Relaxed structures: ZrTi4Pt3Si8

In ZrTi4Pt3Si8, one Pt atom in 6 (site 2 of 3) was replaced by Co or Pd. All runs used one cell of 32 atoms, in which the atoms and the lattice relaxed.

ZrTi4Pt3Si8 (Pm), relaxed in r2SCAN (our DFT code):
{"group": "Pm", "cell": {"a": 7.189, "b": 3.657, "c": 9.439, "beta": 91.68}, "sites": [["Pt", "1a", 0.7939, 0, 0.0748], ["Pt", "1a", 0.9157, 0, 0.5459], ["Pt", "1b", 0.2059, 0.5, 0.9309], ["Si", "1a", 0.4378, 0, 0.4318], ["Si", "1a", 0.4568, 0, 0.9199], ["Si", "1a", 0.968, 0, 0.8577], ["Si", "1a", 0.9708, 0, 0.3023], ["Si", "1b", 0.02, 0.5, 0.694], ["Si", "1b", 0.0343, 0.5, 0.1458], ["Si", "1b", 0.5082, 0.5, 0.585], ["Si", "1b", 0.5428, 0.5, 0.0673], ["Ti", "1a", 0.2852, 0, 0.6865], ["Ti", "1a", 0.3112, 0, 0.1783], ["Ti", "1b", 0.18, 0.5, 0.4297], ["Ti", "1b", 0.689, 0.5, 0.8174], ["Zr", "1b", 0.6804, 0.5, 0.3326]]}

ZrTi4Pt3Si8 (Pm), relaxed in PBEsol (our DFT code):
{"group": "Pm", "cell": {"a": 7.078, "b": 3.648, "c": 9.407, "beta": 91.78}, "sites": [["Pt", "1a", 0.7901, 0, 0.075], ["Pt", "1a", 0.9018, 0, 0.5503], ["Pt", "1b", 0.2114, 0.5, 0.9298], ["Si", "1a", 0.4372, 0, 0.4312], ["Si", "1a", 0.4608, 0, 0.9169], ["Si", "1a", 0.9702, 0, 0.3055], ["Si", "1a", 0.9726, 0, 0.8609], ["Si", "1b", 0.0212, 0.5, 0.6923], ["Si", "1b", 0.033, 0.5, 0.1443], ["Si", "1b", 0.5139, 0.5, 0.5849], ["Si", "1b", 0.5405, 0.5, 0.0679], ["Ti", "1a", 0.286, 0, 0.684], ["Ti", "1a", 0.3118, 0, 0.1778], ["Ti", "1b", 0.178, 0.5, 0.4306], ["Ti", "1b", 0.6918, 0.5, 0.8174], ["Zr", "1b", 0.6796, 0.5, 0.3311]]}

ZrTi4Pt3Si8 (Pm), relaxed in SG4 (VASP):
{"group": "Pm", "cell": {"a": 7.037, "b": 3.651, "c": 9.411, "beta": 91.87}, "sites": [["Pt", "1a", 0.7891, 0, 0.0743], ["Pt", "1a", 0.896, 0, 0.552], ["Pt", "1b", 0.2127, 0.5, 0.93], ["Si", "1a", 0.4376, 0, 0.4319], ["Si", "1a", 0.4621, 0, 0.9167], ["Si", "1a", 0.9693, 0, 0.3064], ["Si", "1a", 0.9747, 0, 0.861], ["Si", "1b", 0.0219, 0.5, 0.6919], ["Si", "1b", 0.0315, 0.5, 0.1441], ["Si", "1b", 0.5172, 0.5, 0.5844], ["Si", "1b", 0.5396, 0.5, 0.0675], ["Ti", "1a", 0.287, 0, 0.6837], ["Ti", "1a", 0.3121, 0, 0.1779], ["Ti", "1b", 0.1774, 0.5, 0.4308], ["Ti", "1b", 0.6931, 0.5, 0.8177], ["Zr", "1b", 0.6788, 0.5, 0.3298]]}

ZrTi4Pt3Si8 (Pm), relaxed in r2SCAN+rVV10 (our DFT code):
{"group": "Pm", "cell": {"a": 7.152, "b": 3.653, "c": 9.421, "beta": 91.72}, "sites": [["Pt", "1a", 0.7929, 0, 0.0745], ["Pt", "1a", 0.9123, 0, 0.5469], ["Pt", "1b", 0.207, 0.5, 0.931], ["Si", "1a", 0.4378, 0, 0.4319], ["Si", "1a", 0.4579, 0, 0.9193], ["Si", "1a", 0.969, 0, 0.8578], ["Si", "1a", 0.9706, 0, 0.303], ["Si", "1b", 0.0204, 0.5, 0.6936], ["Si", "1b", 0.0337, 0.5, 0.1457], ["Si", "1b", 0.5098, 0.5, 0.585], ["Si", "1b", 0.5419, 0.5, 0.0673], ["Ti", "1a", 0.2855, 0, 0.6861], ["Ti", "1a", 0.3113, 0, 0.1783], ["Ti", "1b", 0.1795, 0.5, 0.43], ["Ti", "1b", 0.6899, 0.5, 0.8175], ["Zr", "1b", 0.6802, 0.5, 0.3321]]}

ZrTi4Pt3Si8 (Pm), relaxed in HSE06 (our DFT code):
{"group": "Pm", "cell": {"a": 7.141, "b": 3.644, "c": 9.427, "beta": 91.45}, "sites": [["Pt", "1a", 0.7998, 0, 0.0767], ["Pt", "1a", 0.9057, 0, 0.5489], ["Pt", "1b", 0.2036, 0.5, 0.9303], ["Si", "1a", 0.4363, 0, 0.4305], ["Si", "1a", 0.4558, 0, 0.9183], ["Si", "1a", 0.9685, 0, 0.8566], ["Si", "1a", 0.9699, 0, 0.3067], ["Si", "1b", 0.0212, 0.5, 0.692], ["Si", "1b", 0.0359, 0.5, 0.148], ["Si", "1b", 0.5115, 0.5, 0.5847], ["Si", "1b", 0.5452, 0.5, 0.065], ["Ti", "1a", 0.285, 0, 0.6859], ["Ti", "1a", 0.313, 0, 0.1776], ["Ti", "1b", 0.1813, 0.5, 0.4318], ["Ti", "1b", 0.6904, 0.5, 0.8165], ["Zr", "1b", 0.6769, 0.5, 0.3303]]}

Co substituting for Pt (site 2 of 3) in ZrTi4Pt3Si8 (Pm), 1 in 6, relaxed in r2SCAN (our DFT code):
32
Lattice="0 -7.3444 0 6.9847 -3.6722 0.1724 0.2443 3.6722 9.4905" pbc="T T T"
Pt 1.581 -7.301 0.738
Si 3.334 -5.508 0.692
Pt 1.581 -3.715 0.738
Si 3.291 -1.836 0.697
Si 6.734 -9.181 1.303
Si 6.826 -5.508 1.63
Ti 4.833 -7.354 1.817
Ti 4.833 -3.662 1.817
Si 0.285 -3.731 2.849
Si 0.285 0.058 2.849
Zr 2.353 -5.508 3.182
Zr 2.328 -1.836 3.154
Si 4.005 -7.342 4.224
Ti 5.844 -5.508 4.223
Si 4.005 -3.675 4.224
Ti 5.828 -1.836 4.202
Pt 0.757 -3.619 5.185
Pt 0.757 -0.053 5.185
Si 3.498 -1.836 5.625
Si 3.49 -5.508 5.652
Ti 5.133 -7.342 6.596
Ti 5.133 -3.675 6.596
Si 7.065 -1.836 6.703
Si 6.957 -5.508 6.826
Ti 2.365 -1.836 7.853
Ti 2.308 1.836 7.878
Si 0.292 -3.525 8.325
Si 0.292 -0.148 8.325
Si 4.074 -3.686 8.795
Si 4.074 0.014 8.795
Co 5.592 -5.508 8.949
Pt 5.933 -1.836 8.986

Co substituting for Pt (site 2 of 3) in ZrTi4Pt3Si8 (Pm), 1 in 6, relaxed in PBEsol (our DFT code):
32
Lattice="0 -7.4157 0 6.6735 -3.7078 0.2126 0.2864 3.7078 9.5582" pbc="T T T"
Si 3.219 -5.562 0.698
Si 3.121 -1.854 0.717
Pt 1.482 -7.374 0.786
Pt 1.482 -3.75 0.786
Si 6.427 -9.27 1.325
Si 6.535 -5.562 1.707
Ti 4.625 -7.428 1.836
Ti 4.625 -3.696 1.836
Si 0.302 -3.759 2.986
Si 0.302 0.051 2.986
Zr 2.3 -5.562 3.149
Zr 2.262 -1.854 3.14
Si 3.837 -7.41 4.258
Ti 5.603 -5.562 4.329
Si 3.837 -3.713 4.258
Ti 5.58 -1.854 4.295
Pt 1.091 -3.67 5.342
Pt 1.091 -0.037 5.342
Si 3.194 -5.562 5.691
Si 3.233 -1.854 5.659
Ti 4.914 -7.397 6.629
Ti 4.914 -3.726 6.629
Si 6.765 -1.854 6.681
Si 6.702 -5.562 6.828
Ti 2.289 -1.854 7.952
Ti 2.159 1.854 7.987
Si 0.273 -3.485 8.4
Si 0.273 -0.223 8.4
Si 3.921 -3.715 8.855
Si 3.921 0.007 8.855
Co 5.299 -5.562 8.98
Pt 5.781 -1.854 9.01

Co substituting for Pt (site 2 of 3) in ZrTi4Pt3Si8 (Pm), 1 in 6, relaxed in SG4 (VASP):
32
Lattice="0 -7.4297 0 6.6231 -3.7148 0.2315 0.3098 3.7148 9.5791" pbc="T T T"
Si 3.19 -5.572 0.712
Si 3.104 -1.857 0.727
Pt 1.465 -7.394 0.798
Pt 1.465 -3.75 0.798
Si 6.39 -9.287 1.331
Si 6.493 -5.572 1.721
Ti 4.599 -7.443 1.845
Ti 4.599 -3.701 1.845
Si 0.306 -3.763 3.005
Si 0.306 0.048 3.005
Zr 2.288 -5.572 3.158
Zr 2.254 -1.857 3.151
Si 3.811 -7.424 4.278
Si 3.811 -3.72 4.278
Ti 5.55 -1.857 4.331
Ti 5.571 -5.572 4.358
Pt 1.148 -3.681 5.37
Pt 1.148 -0.034 5.37
Si 3.159 -5.572 5.71
Si 3.201 -1.857 5.679
Ti 4.882 -7.413 6.654
Ti 4.882 -3.731 6.654
Si 6.733 -1.857 6.711
Si 6.672 -5.572 6.852
Ti 2.291 -1.857 7.991
Ti 2.154 1.857 8.028
Si 0.297 -3.505 8.399
Si 0.297 -0.21 8.399
Si 3.913 -3.725 8.893
Si 3.913 0.01 8.893
Co 5.29 -5.572 8.99
Pt 5.743 -1.857 9.038

Co substituting for Pt (site 2 of 3) in ZrTi4Pt3Si8 (Pm), 1 in 6, relaxed in r2SCAN+rVV10 (our DFT code):
32
Lattice="0 -7.3386 0 6.9364 -3.6693 0.176 0.2478 3.6693 9.4791" pbc="T T T"
Pt 1.572 -7.296 0.739
Si 3.318 -5.504 0.691
Pt 1.572 -3.712 0.739
Si 3.27 -1.835 0.697
Si 6.692 -9.173 1.306
Si 6.784 -5.504 1.636
Ti 4.8 -7.349 1.817
Ti 4.8 -3.659 1.817
Si 0.287 -3.727 2.858
Si 0.287 0.058 2.858
Zr 2.316 -1.835 3.143
Zr 2.343 -5.504 3.17
Si 3.977 -7.335 4.221
Ti 5.81 -5.504 4.226
Si 3.977 -3.673 4.221
Ti 5.79 -1.835 4.203
Pt 0.791 -3.617 5.194
Pt 0.791 -0.052 5.194
Si 3.447 -5.504 5.646
Si 3.456 -1.835 5.618
Ti 5.095 -7.337 6.585
Ti 5.095 -3.671 6.585
Si 7.01 -1.835 6.689
Si 6.907 -5.504 6.812
Ti 2.348 -1.835 7.847
Ti 2.28 1.835 7.873
Si 0.292 -3.517 8.311
Si 0.292 -0.153 8.311
Si 4.047 -3.683 8.782
Si 4.047 0.014 8.782
Co 5.552 -5.504 8.934
Pt 5.903 -1.835 8.976

Co substituting for Pt (site 2 of 3) in ZrTi4Pt3Si8 (Pm), 1 in 6, relaxed in HSE06 (our DFT code):
32
Lattice="0 -7.3549 0 6.875 -3.6775 0.1712 0.2389 3.6775 9.4859" pbc="T T T"
Pt 1.526 -7.294 0.749
Si 3.293 -5.516 0.665
Pt 1.526 -3.738 0.749
Si 3.207 -1.839 0.669
Si 6.609 -9.194 1.29
Si 6.715 -5.516 1.667
Ti 4.737 -7.366 1.811
Ti 4.737 -3.666 1.811
Si 0.298 -3.738 2.906
Si 0.298 0.06 2.906
Zr 2.356 -5.516 3.146
Zr 2.323 -1.839 3.117
Si 3.949 -7.352 4.215
Ti 5.751 -5.516 4.249
Si 3.949 -3.68 4.215
Ti 5.733 -1.839 4.217
Pt 0.878 -3.625 5.239
Pt 0.878 -0.053 5.239
Si 3.383 -5.516 5.642
Si 3.383 -1.839 5.608
Ti 5.045 -7.354 6.581
Ti 5.045 -3.678 6.581
Si 6.934 -1.839 6.66
Si 6.834 -5.516 6.791
Ti 2.302 -1.839 7.849
Ti 2.238 1.839 7.861
Si 0.256 -3.492 8.319
Si 0.256 -0.185 8.319
Si 4.006 -3.685 8.77
Si 4.006 0.008 8.77
Co 5.47 -5.516 8.932
Pt 5.9 -1.839 8.969

Pd substituting for Pt (site 2 of 3) in ZrTi4Pt3Si8 (Pm), 1 in 6, relaxed in r2SCAN (our DFT code):
32
Lattice="0 -7.2967 0 7.1716 -3.6484 0.0792 0.1187 3.6484 9.4874" pbc="T T T"
Pt 1.42 -7.283 0.721
Si 3.25 -5.473 0.685
Pt 1.42 -3.662 0.721
Si 3.27 -1.824 0.656
Si 6.913 -9.121 1.491
Si 6.933 -5.473 1.491
Ti 4.965 -7.284 1.761
Ti 4.965 -3.661 1.761
Si 0.25 -3.649 2.893
Si 0.25 0.001 2.893
Zr 2.329 -5.473 3.186
Zr 2.345 -1.824 3.151
Si 4.087 -7.298 4.141
Ti 5.929 -5.473 4.145
Si 4.087 -3.647 4.141
Ti 5.939 -1.824 4.163
Pt 0.691 -3.613 5.195
Pt 0.691 -0.036 5.195
Si 3.604 -5.473 5.587
Si 3.568 -1.824 5.58
Ti 5.209 -7.314 6.574
Ti 5.209 -3.631 6.574
Si 7.142 -1.824 6.611
Si 7.067 -5.473 6.692
Ti 2.322 -1.824 7.783
Ti 2.361 1.824 7.775
Si 0.371 -3.659 8.074
Si 0.371 0.01 8.074
Si 4.025 -3.615 8.788
Si 4.025 -0.034 8.788
Pd 5.757 -5.473 8.906
Pt 5.88 -1.824 8.869

Pd substituting for Pt (site 2 of 3) in ZrTi4Pt3Si8 (Pm), 1 in 6, relaxed in PBEsol (our DFT code):
32
Lattice="0 -7.2993 0 7.0256 -3.6496 0.0954 0.1381 3.6496 9.452" pbc="T T T"
Pt 1.437 -7.294 0.716
Si 3.221 -5.474 0.686
Pt 1.437 -3.654 0.716
Si 3.228 -1.825 0.675
Si 6.794 -9.124 1.486
Si 6.806 -5.474 1.481
Ti 4.86 -7.297 1.76
Ti 4.86 -3.652 1.76
Si 0.259 -3.649 2.911
Si 0.259 -0.001 2.911
Zr 2.31 -1.825 3.133
Zr 2.305 -5.474 3.15
Si 4.016 -7.301 4.133
Si 4.016 -3.648 4.133
Ti 5.832 -5.474 4.155
Ti 5.838 -1.825 4.17
Pt 0.809 -3.629 5.221
Pt 0.809 -0.021 5.221
Si 3.487 -5.474 5.569
Si 3.457 -1.825 5.567
Ti 5.109 -7.314 6.537
Ti 5.109 -3.635 6.537
Si 6.947 -5.474 6.649
Si 6.995 -1.825 6.603
Ti 2.273 -1.825 7.765
Ti 2.3 1.825 7.755
Si 0.327 -3.658 8.085
Si 0.327 0.009 8.085
Si 3.925 -3.639 8.733
Si 3.925 -0.01 8.733
Pd 5.651 -5.474 8.863
Pt 5.692 -1.825 8.861

Pd substituting for Pt (site 2 of 3) in ZrTi4Pt3Si8 (Pm), 1 in 6, relaxed in SG4 (VASP):
32
Lattice="0 -7.3335 0 6.9239 -3.6668 0.1072 0.1518 3.6668 9.4786" pbc="T T T"
Pt 1.402 -7.33 0.708
Si 3.174 -5.5 0.68
Pt 1.402 -3.67 0.708
Si 3.188 -1.833 0.673
Si 6.706 -9.167 1.529
Si 6.715 -5.5 1.508
Ti 4.786 -7.331 1.777
Ti 4.786 -3.669 1.777
Si 0.27 -3.664 2.945
Si 0.27 -0.003 2.945
Zr 2.289 -5.5 3.135
Zr 2.295 -1.833 3.121
Si 3.958 -7.335 4.159
Ti 5.755 -5.5 4.184
Si 3.958 -3.665 4.159
Ti 5.757 -1.833 4.197
Pt 0.906 -3.651 5.267
Pt 0.906 -0.016 5.267
Si 3.394 -5.5 5.579
Si 3.363 -1.833 5.577
Ti 5.029 -7.348 6.558
Ti 5.029 -3.653 6.558
Si 6.897 -1.833 6.617
Si 6.86 -5.5 6.652
Ti 2.242 -1.833 7.798
Ti 2.266 1.833 7.789
Si 0.315 -3.677 8.085
Si 0.315 0.01 8.085
Si 3.878 -3.663 8.768
Si 3.878 -0.004 8.768
Pd 5.606 -5.5 8.9
Pt 5.612 -1.833 8.9

Pd substituting for Pt (site 2 of 3) in ZrTi4Pt3Si8 (Pm), 1 in 6, relaxed in r2SCAN+rVV10 (our DFT code):
32
Lattice="0 -7.2922 0 7.1276 -3.6461 0.0849 0.1258 3.6461 9.4671" pbc="T T T"
Pt 1.426 -7.281 0.715
Si 3.246 -5.469 0.684
Pt 1.426 -3.657 0.715
Si 3.259 -1.823 0.662
Si 6.88 -9.115 1.49
Si 6.897 -5.469 1.489
Ti 4.934 -7.283 1.761
Ti 4.934 -3.655 1.761
Si 0.253 -3.646 2.889
Si 0.253 0 2.889
Zr 2.333 -1.823 3.144
Zr 2.321 -5.469 3.173
Si 4.065 -7.294 4.137
Ti 5.899 -5.469 4.143
Si 4.065 -3.644 4.137
Ti 5.909 -1.823 4.161
Pt 0.717 -3.614 5.191
Pt 0.717 -0.032 5.191
Si 3.573 -5.469 5.578
Si 3.54 -1.823 5.573
Ti 5.18 -7.309 6.561
Ti 5.18 -3.63 6.561
Si 7.098 -1.823 6.604
Si 7.033 -5.469 6.676
Ti 2.309 -1.823 7.77
Ti 2.344 1.823 7.763
Si 0.361 -3.658 8.064
Si 0.361 0.011 8.064
Si 3.994 -3.62 8.766
Si 3.994 -0.026 8.766
Pd 5.727 -5.469 8.889
Pt 5.825 -1.823 8.864

Pd substituting for Pt (site 2 of 3) in ZrTi4Pt3Si8 (Pm), 1 in 6, relaxed in HSE06 (our DFT code):
32
Lattice="0 -7.2697 0 7.1056 -3.6349 0.0587 0.0904 3.6349 9.4989" pbc="T T T"
Si 3.215 -1.817 0.62
Pt 1.326 -7.251 0.732
Si 3.186 -5.452 0.651
Pt 1.326 -3.653 0.732
Si 6.818 -9.087 1.517
Si 6.841 -5.452 1.517
Ti 4.901 -7.255 1.748
Ti 4.901 -3.65 1.748
Si 0.249 -3.635 2.946
Si 0.249 0 2.946
Zr 2.345 -1.817 3.113
Zr 2.326 -5.452 3.153
Si 4.046 -7.271 4.123
Si 4.046 -3.633 4.123
Ti 5.851 -5.452 4.156
Ti 5.86 -1.817 4.175
Pt 0.762 -3.599 5.229
Pt 0.762 -0.035 5.229
Si 3.518 -5.452 5.576
Si 3.477 -1.817 5.567
Ti 5.141 -7.289 6.561
Si 6.978 -5.452 6.647
Ti 5.141 -3.616 6.561
Si 7.055 -1.817 6.573
Ti 2.272 -1.817 7.779
Ti 2.311 1.817 7.771
Si 0.346 -3.637 8.054
Si 0.346 0.002 8.054
Si 3.987 -3.595 8.78
Si 3.987 -0.04 8.78
Pd 5.718 -5.452 8.899
Pt 5.848 -1.817 8.859
